Magnetic moments of K4CuFeF8 (P4/mmm)

The starting structure is that of K2CuF4 (I4/mcm), with the Cu on one of its sites replaced by Fe.

Method
VASP relaxed the atoms and the lattice in PBE+U, with PBE PAW potentials (F, K_sv, Fe_pv, Cu), a 520 eV cutoff, Gaussian smearing of 0.05 eV, U = 5.3 eV on Fe d and 4×4×4 k-points along the computed cell's own vectors. r2SCAN was run once at that geometry, with no U, from the same starting spins. The spins are collinear and spin–orbit coupling is left out, so no moment has an orbital part. An atom's moment is the part within a sphere round it, so the atoms' moments needn't add up to the cell's. In a test, such moments on V to Ni lay typically 0.2 to 0.4 μB from measured ordered moments. In a test, a search of spin orders like the one below ended with antiparallel spins for three in four known antiferromagnets, and with parallel ones for seven in eight ferromagnets.

Computing times, on virtual CPUs of a shared server
Method | k-points | Work | Runs | Total CPU time
PBE+U (VASP) | 4×4×4 | 1 cell of 28 atoms, relaxed | 5 | 16 h
r2SCAN (VASP) | 4×4×4 | 1 cell of 28 atoms, fixed geometry | 1 | 3.6 h
A total includes any relaxation, mostly from another method's geometry, and further runs for band edges, spin states, other properties or references, whose cells and meshes can differ.

In a metal, r2SCAN tends to overstate moments. The PBE+U formation energy is against the pure elements, each relaxed by the same method but with no U on Fe. It includes the fitted corrections of Wang et al. (2021) that the Materials Project uses: −0.462 eV for each F and −2.256 eV for each Fe. In a test on known compounds, such values lay typically 0.05 eV per atom from measured enthalpies, and over 0.18 in one case of ten. It doesn't show whether the crystal is stable against other compounds.

Structure
The crystal is tetragonal (P4/mmm). Its 28-atom cell in fractional coordinates:
a, b, c = 5.932, 5.932, 13.718 Å; α, β, γ = 102.49°, 77.51°, 90°
F 0.1737 0.8263 0.6526
F 0.5 0.5 0.5
F 0.0782 0.4218 0.8435
F 0 0.5 0.5
F 0.25 0.25 0
F 0.8263 0.1737 0.3474
F 0.5782 0.9218 0.8435
F 0.9218 0.5782 0.1565
F 0.3263 0.6737 0.3474
F 0.5 0 0.5
F 0.75 0.75 0
F 0.4218 0.0782 0.1565
F 0.25 0.75 0
F 0.6737 0.3263 0.6526
F 0.75 0.25 0
F 0 0 0.5
K 0.4264 0.5736 0.1471
K 0.5736 0.4264 0.8529
K 0.9264 0.0736 0.1471
K 0.0736 0.9264 0.8529
K 0.3197 0.1803 0.3607
K 0.6803 0.8197 0.6393
K 0.1803 0.3197 0.6393
K 0.8197 0.6803 0.3607
Fe 0.5 0 0
Fe 0 0.5 0
Cu 0.75 0.25 0.5
Cu 0.25 0.75 0.5

Spin moments in μB, in the same order of atoms:
PBE+U: 0.06 0.07 0.03 0.07 0.04 0.06 0.03 0.03 0.06 0.07 0.04 0.03 0.04 0.06 0.04 0.07 0.00 0.00 0.00 0.00 0.00 0.00 0.00 0.00 3.82 3.82 0.69 0.69
r2SCAN: 0.04 0.05 0.06 0.05 0.06 0.04 0.06 0.06 0.04 0.05 0.06 0.06 0.06 0.04 0.06 0.05 0.00 0.00 0.00 0.00 0.00 0.00 0.00 0.00 3.80 3.80 0.68 0.68

Results
Property | Method and value
Net spin moment of the 28-atom cell | PBE+U gives 10.00 μB, r2SCAN gives 10.00 μB
Formation energy | PBE+U gives −2.707 eV/atom
Volume | PBE+U gives 16.42 Å³ per atom

In PBE+U the state given has parallel spins, and no gap or one of under 0.1 eV. Its spins started with sizes of 5 μB on Fe and 1 μB on Cu. The crystal was first relaxed from a start with parallel spins, and two other patterns of signs were then tried at that geometry. The first state is the one given. The nearest other had antiparallel spins that don't cancel, with a net moment of 6.18 μB for this cell, and lay within 1 meV per atom of Cu or Fe of it, above or below. So small a difference leaves the true order open. The relaxation kept the symmetry of the atoms and their starting spins. Any distortions of under 0.02 Å were then averaged out. The crystal started in the space group I4/mcm and ended in P4/mmm.